Relaxed structures: W2SeTe3

The amount of As in W2SeTe3 was varied, by putting it in place of one Te atom (site 1 of 3) in cells of 24 and 12 atoms. In each cell the atoms and the lattice relaxed.

W2SeTe3 (P3m1), relaxed in rVV10 (VASP):
{"group": "P3m1", "cell": {"a": 3.542, "c": 14.026}, "sites": [["Se", "1a", 0, 0, 0.1234], ["Te", "1a", 0, 0, 0.3725], ["Te", "1c", "2/3", "1/3", 0.6225], ["Te", "1c", "2/3", "1/3", 0.8876], ["W", "1a", 0, 0, 0.7549], ["W", "1c", "2/3", "1/3", 0.2391]]}

As substituting for Te (site 1 of 3) in W2SeTe3 (P3m1), 8.33% As, spin-polarized, relaxed in rVV10 (VASP):
{"group": "P3m1", "cell": {"a": 7.063, "c": 13.917}, "sites": [["As", "1a", 0, 0, 0.8811], ["Se", "1c", "2/3", "1/3", 0.1207], ["Se", "3d", 0.1658, 0.3315, 0.1203], ["Te", "1a", 0, 0, 0.6168], ["Te", "1c", "2/3", "1/3", 0.3717], ["Te", "3d", 0.001, 0.5005, 0.6265], ["Te", "3d", 0.0027, 0.5013, 0.8903], ["Te", "3d", 0.1671, 0.3341, 0.3719], ["W", "1a", 0, 0, 0.2376], ["W", "1c", "2/3", "1/3", 0.7585], ["W", "3d", 0.0004, 0.5002, 0.2367], ["W", "3d", 0.1577, 0.3155, 0.7587]]}

As substituting for Te (site 1 of 3) in W2SeTe3 (P3m1), 16.7% As, spin-polarized, relaxed in rVV10 (VASP):
12
Lattice="-1.7614 -3.0529 0.1069 3.5244 -0.0009 -0.1067 -0.9363 -0.5427 27.3752" pbc="T T T"
Se -1.722 -3.021 1.868
W 0.089 -1.975 3.424
Te -1.616 -2.96 5.372
Te 0.245 -1.884 8.788
W -1.459 -2.867 10.775
As 0.351 -1.822 12.266
Se 2.201 -0.749 14.995
W -1.274 -2.755 16.759
Te 2.307 -0.688 18.497
Te -1.106 -2.66 22.137
W 2.474 -0.593 23.857
Te -0.993 -2.595 25.866
